Relaxed structures: RbNiCl3

In RbNiCl3, a fraction x of the Ni atoms was replaced by Zn. Every composition used one cell of 10 atoms with 2 of these sites, and the atoms and the lattice relaxed.

RbNiCl3 (P63/mmc), spin-polarized, not the ground state, relaxed in PBEsol (VASP):
{"group": "P6_3/mmc", "cell": {"a": 6.875, "c": 5.811}, "sites": [["Cl", "6h", 0.1568, 0.3136, 0.25], ["Ni", "2a", 0, 0, 0], ["Rb", "2d", "1/3", "2/3", 0.75]]}

RbNiCl3 (P63/mmc), spin-polarized, not the ground state, relaxed in optB88-vdW (SIESTA):
{"group": "P6_3/mmc", "cell": {"a": 6.886, "c": 5.882}, "sites": [["Cl", "6h", 0.1607, 0.3213, 0.25], ["Ni", "2a", 0, 0, 0], ["Rb", "2d", "1/3", "2/3", 0.75]]}

Rb2ZnNiCl6 (P-3m1), spin-polarized, relaxed in optB88-vdW (SIESTA):
{"group": "P-3m1", "cell": {"a": 6.931, "c": 5.952}, "sites": [["Cl", "6i", 0.1626, 0.3251, 0.2428], ["Ni", "1a", 0, 0, 0], ["Rb", "2d", "1/3", "2/3", 0.7522], ["Zn", "1b", 0, 0, 0.5]]}

RbZnCl3 (P63/mmc), relaxed in optB88-vdW (SIESTA):
{"group": "P6_3/mmc", "cell": {"a": 6.981, "c": 6.051}, "sites": [["Cl", "6h", 0.1639, 0.3278, 0.25], ["Rb", "2d", "1/3", "2/3", 0.75], ["Zn", "2a", 0, 0, 0]]}
